Computed properties of CaLaFe2C2 (Imma)

This crystal was modelled from CaFeC (P4/nmm) by replacing 50% of the Ca by La in an ordered pattern.

Structure relaxed by r2SCAN in our DFT code. Relaxed separately: the hybrid HSE06 (our DFT code) and PBEsol (our DFT code).

Computing times, on virtual CPUs of a shared AMD EPYC server
Method | k-points | One run
r2SCAN (our DFT code) | 6×6×6 | 1.7 min on 1 CPU
r2SCAN (VASP) | 6×6×6 | not given
PBEsol (our DFT code) | 6×6×6 | 64 s on 1 CPU
r2SCAN (our DFT code, second run) | 6×6×6 | 2 min on 2 CPUs
HSEsol (our DFT code) | 6×6×6 | 1.7 min on 8 CPUs
HSE06 (our DFT code) | 6×6×6 | 2 min on 8 CPUs
One run is the wall time to compute the 12-atom cell from scratch, at fixed geometry with those k-points, plus any analysis of its bands, orbitals and charges, which differs between methods.

The properties listed below are for a state with no moment on Fe. The formation energy's elemental references include diamond-cubic C. HSE06 tends to make a metal's bands too wide and its moments too large, so a GGA is often nearer to measurement. The density of states is a broadened average over interpolated bands, and can be 20% or more from the value at the Fermi level itself.

The crystal is orthorhombic (Imma). Its primitive cell in fractional coordinates:
a, b, c = 4.876, 4.88, 9.012 Å; α, β, γ = 105.71°, 105.69°, 90°
C 0.1965 0.1965 0.893
C 0.6972 0.6972 0.8943
C 0.3028 0.8028 0.1057
C 0.8035 0.3035 0.107
Ca 0.8948 0.8948 0.2896
Ca 0.1052 0.6052 0.7104
La 0.3944 0.3944 0.2889
La 0.6056 0.1056 0.7111
Fe 0 0.9984 0
Fe 0.5 0.5016 0
Fe 0 0.5016 0
Fe 0.5 0.9984 0

Property | r2SCAN | HSE06 | PBEsol
Formation energy (eV/atom) | −0.043 | 0.320 | −0.218
Volume per atom (Å³) | 16.51 | 16.64 | 15.99
Bulk modulus (GPa) | n/a | 83 | 67
Density of states within 0.4 eV of E_F (states/eV per atom) | 0.83 | 0.42 | 0.87
Shear modulus (GPa) | n/a | 38 | 37
Debye temperature from elasticity (K) | n/a | 351 | 344

It has no band gap in r2SCAN. It has none in HSEsol or HSE06 either.

At 0 K, r2SCAN finds no imaginary vibration at the zone centre, though the machine-learned potential PET-OMat-S finds almost no stiffness against one strain. Its r2SCAN energy of mixing from CaFeC and LaFeC in the P4/nmm structure is +14 meV/atom.